Crystal record: Al6ZrSn (Amm2)

Al6ZrSn was derived from Mg6ZrSn (Amm2) by replacing Mg by Al.

Method
The geometry is from r2SCAN (our DFT code, 500 eV cutoff) under symmetry constraints. Values from PBEsol (our DFT code), the machine-learned potential PET-OMat-S and GAM (VASP) follow a separate relaxation.

Computing times, on virtual CPUs of a shared Intel Xeon server
Method | k-points | One run
r2SCAN (our DFT code) | 7×7×7 | 1.9 min on 1 CPU
r2SCAN (GPAW) | 7×7×7 | not given
PBEsol (our DFT code) | 7×7×7 | 55 s on 1 CPU
GAM (VASP) | 7×7×7 | not given
r2SCAN+rVV10 (our DFT code) | 7×7×7 | 57 s on 1 CPU
PET-OMat-S | n/a | under 1 s on 1 CPU
One run is the wall time to compute the 8-atom cell from scratch, at fixed geometry with those k-points, plus any analysis of its bands, orbitals and charges, which differs between methods.

GAM is a nonseparable gradient functional of the Minnesota family, made for molecules, including those with transition metals. The density of states is a broadened average over interpolated bands, and can be 20% or more from the value at the Fermi level itself.

Properties
Property | r2SCAN | PBEsol | PET-OMat-S | GAM
Formation energy (eV/atom) | −0.076 | −0.120 | −0.099 | −0.067
Volume per atom (Å³) | 17.99 | 17.96 | 18.52 | 17.27
Bulk modulus (GPa) | n/a | n/a | 75 | n/a
Density of states at E_F (states/eV per atom) | 0.36 | 0.41 | n/a | 0.47
Highest phonon at Γ (cm⁻¹) | n/a | 308 | 310 | n/a

It has no band gap in r2SCAN, and the states at the Fermi level are mainly Al p and Zr d. With 9×9×9 k-points in place of 7×7×7, r2SCAN gives a density of states at E_F of 0.39 states/eV per atom.

Stability
At 0 K, PBEsol finds it unstable against strain.

Structure
The crystal is orthorhombic, Amm2 (No. 38), with a = 4.975 Å, b = 5.836 Å, c = 9.913 Å. Its sites are Al 2a (0, 0, 0.975), 2a (0, 0, 0.497), 4d (0, 0.244, 0.246), 4e (1/2, 0.244, 0.422); Zr 2b (1/2, 0, 0.676); Sn 2b (1/2, 0, 0.167).